Relaxed structures: InGaSb2

Films of InGaSb2 with (11-20) faces were cut to different thicknesses. Each has the bulk's composition, and bare surfaces. The in-plane lattice was held at the bulk's, and all atoms relaxed.

InGaSb2 (P3m1), relaxed in PBE (VASP):
{"group": "P3m1", "cell": {"a": 4.533, "c": 7.476}, "sites": [["Ga", "1a", 0, 0, 0.013], ["In", "1c", "2/3", "1/3", 0.5099], ["Sb", "1a", 0, 0, 0.6514], ["Sb", "1c", "2/3", "1/3", 0.1257]]}

The (11-20) surface of InGaSb2 (P3m1), 4.5 Å film, relaxed in PBE (VASP):
8
Lattice="7.476 0 0 0 7.8512 0 0 0 15.2664" pbc="T T F"
Sb 2.464 6.667 6.105
Sb 6.403 1.202 6.336
Ga 0.078 6.826 7.261
In 3.764 1.008 7.366
In 3.764 4.933 7.901
Ga 0.078 2.901 8.006
Sb 6.403 5.127 8.931
Sb 2.464 2.741 9.162

The (11-20) surface of InGaSb2 (P3m1), 6.8 Å film, relaxed in PBE (VASP):
12
Lattice="7.476 0 0 0 7.8512 0 0 0 17.5328" pbc="T T F"
Sb 2.552 6.341 6.176
Sb 6.541 1.456 6.341
In 3.801 0.92 6.901
Ga 0.108 6.946 7.036
Ga 7.224 2.49 8.766
Sb 2.493 2.67 8.766
Sb 6.41 5.2 8.766
In 3.472 5.42 8.766
Ga 0.108 6.946 10.497
In 3.801 0.92 10.632
Sb 6.541 1.456 11.192
Sb 2.552 6.341 11.357

The (11-20) surface of InGaSb2 (P3m1), 9.1 Å film, relaxed in PBE (VASP):
16
Lattice="7.476 0 0 0 7.8512 0 0 0 19.7993" pbc="T T F"
Sb 2.56 6.403 6.086
Sb 6.544 1.409 6.417
In 3.827 0.881 7.047
Ga 0.171 6.937 7.115
In 3.543 5.336 8.566
Ga 7.278 2.571 8.747
Sb 2.528 2.66 8.835
Sb 6.444 5.209 8.786
Sb 6.444 1.283 11.013
Sb 2.528 6.585 10.965
Ga 7.278 6.497 11.052
In 3.543 1.41 11.233
Ga 0.171 3.011 12.684
In 3.827 4.806 12.753
Sb 6.544 5.334 13.382
Sb 2.56 2.478 13.713
